Dy2RePt3Si4 (P-4m2)

This crystal was built from Y2MnPt3Si4 (P-4m2) by replacing Mn by Re, then replacing Y by Dy.

Our DFT code relaxed the cell in PBEsol, with our DFT code's soft PAW datasets, plane waves to 420 eV, Gaussian smearing of 0.1 eV. A copy was also relaxed with the hybrid HSE06 (our DFT code) and the machine-learned potential MACE-MPA-0.

Computing times, on virtual CPUs of a shared AMD EPYC server
Method | k-points | One run
PBEsol (our DFT code) | 8×8×3 | 2.3 min on 2 CPUs
r2SCAN (VASP) | 8×8×3 | not given
HSE06 (our DFT code) | 8×8×3 | 12 min on 16 CPUs
HSE12 (our DFT code) | 8×8×3 | 9.1 min on 16 CPUs
MACE-MPA-0 | n/a | under 1 s on 1 CPU
One run is the wall time to compute the 10-atom cell from scratch, at fixed geometry with those k-points, plus any analysis of its bands, orbitals and charges, which differs between methods.

PBEsol: Without U the 4f levels lie too near the Fermi level. HSE06: An open 4f shell can settle in one of several states, which need not be the lowest. HSE06 tends to make a metal's bands too wide and its moments too large, so a GGA is often nearer to measurement. Bulk Dy2RePt3Si4 was computed with parallel spins. At its relaxed geometry under PBEsol, the lower of two antiparallel starts ends within 15 meV per magnetic atom, so the true order is left open.

Method | Formation energy (eV/atom) | Spin moment per atom (μB) | Volume per atom (Å³) | Bulk modulus (GPa)
PBEsol | −1.008 | 0.95 | 16.88 | n/a
HSE06 | n/a | 1.01 | 16.99 | n/a
MACE-MPA-0 | −0.988 | n/a | 17.20 | 162

It has no band gap in PBEsol, and the states at the Fermi level are mainly Dy f. It has none in HSE06 or HSE12 either. MS0 in the program VASP has no result, as it failed a test of convergence.

At 0 K, MACE-MPA-0 finds no imaginary vibration in a supercell of 40 atoms.

The crystal is tetragonal (P-4m2). Its primitive cell in fractional coordinates:
a, b, c = 4.154, 4.154, 9.785 Å; α, β, γ = 90°, 90°, 90°
Si 0.5 0.5 0.5
Si 0 0 0.5
Si 0 0.5 0.8707
Si 0.5 0 0.1293
Re 0 0 0
Dy 0 0.5 0.2534
Dy 0.5 0 0.7466
Pt 0.5 0.5 0
Pt 0 0.5 0.6256
Pt 0.5 0 0.3744